Relaxed structures: Sr3BPO3

In Sr3BPO3, every B atom was replaced by Al, Ga or In. Each began in the structure of Sr3BPO3, and the atoms and the lattice relaxed within its symmetry.

Sr3BPO3 (P63/mmc), relaxed in r2SCAN+D4:
{"group": "P6_3/mmc", "cell": {"a": 5.251, "c": 12.683}, "sites": [["B", "2c", "1/3", "2/3", 0.25], ["O", "6h", 0.0305, 0.5152, 0.25], ["P", "2a", 0, 0, 0], ["Sr", "2b", 0, 0, 0.25], ["Sr", "4f", "1/3", "2/3", 0.6004]]}

Sr3AlPO3 (P63/mmc), unstable to distortion according to a learned potential, relaxed in PBEsol:
{"group": "P6_3/mmc", "cell": {"a": 5.656, "c": 12.203}, "sites": [["Al", "2c", "1/3", "2/3", 0.25], ["O", "6h", 0.0096, 0.5048, 0.75], ["P", "2a", 0, 0, 0], ["Sr", "2b", 0, 0, 0.25], ["Sr", "4f", "1/3", "2/3", 0.6013]]}

Sr3AlPO3 (P63/mmc), unstable to distortion according to a learned potential, relaxed in r2SCAN+D4:
{"group": "P6_3/mmc", "cell": {"a": 5.67, "c": 12.313}, "sites": [["Al", "2c", "1/3", "2/3", 0.25], ["O", "6h", 0.0069, 0.5035, 0.75], ["P", "2a", 0, 0, 0], ["Sr", "2b", 0, 0, 0.25], ["Sr", "4f", "1/3", "2/3", 0.6016]]}

Sr3GaPO3 (P63/mmc), unstable to distortion according to a learned potential, relaxed in PBEsol:
{"group": "P6_3/mmc", "cell": {"a": 5.724, "c": 12.168}, "sites": [["Ga", "2c", "1/3", "2/3", 0.25], ["O", "6h", 0.0199, 0.51, 0.75], ["P", "2a", 0, 0, 0], ["Sr", "2b", 0, 0, 0.25], ["Sr", "4f", "1/3", "2/3", 0.5992]]}

Sr3GaPO3 (P63/mmc), unstable to distortion according to a learned potential, relaxed in r2SCAN+D4:
{"group": "P6_3/mmc", "cell": {"a": 5.74, "c": 12.268}, "sites": [["Ga", "2c", "1/3", "2/3", 0.25], ["O", "6h", 0.0175, 0.5088, 0.75], ["P", "2a", 0, 0, 0], ["Sr", "2b", 0, 0, 0.25], ["Sr", "4f", "1/3", "2/3", 0.5995]]}

Sr3InPO3 (P63/mmc), unstable to distortion according to a learned potential, relaxed in PBEsol:
{"group": "P6_3/mmc", "cell": {"a": 6.049, "c": 12.005}, "sites": [["In", "2c", "1/3", "2/3", 0.25], ["O", "6h", 0.0387, 0.5193, 0.75], ["P", "2a", 0, 0, 0], ["Sr", "2b", 0, 0, 0.25], ["Sr", "4f", "1/3", "2/3", 0.6009]]}

Sr3InPO3 (P63/mmc), unstable to distortion according to a learned potential, relaxed in r2SCAN+D4:
{"group": "P6_3/mmc", "cell": {"a": 6.067, "c": 12.111}, "sites": [["In", "2c", "1/3", "2/3", 0.25], ["O", "6h", 0.0367, 0.5184, 0.75], ["P", "2a", 0, 0, 0], ["Sr", "2b", 0, 0, 0.25], ["Sr", "4f", "1/3", "2/3", 0.6013]]}
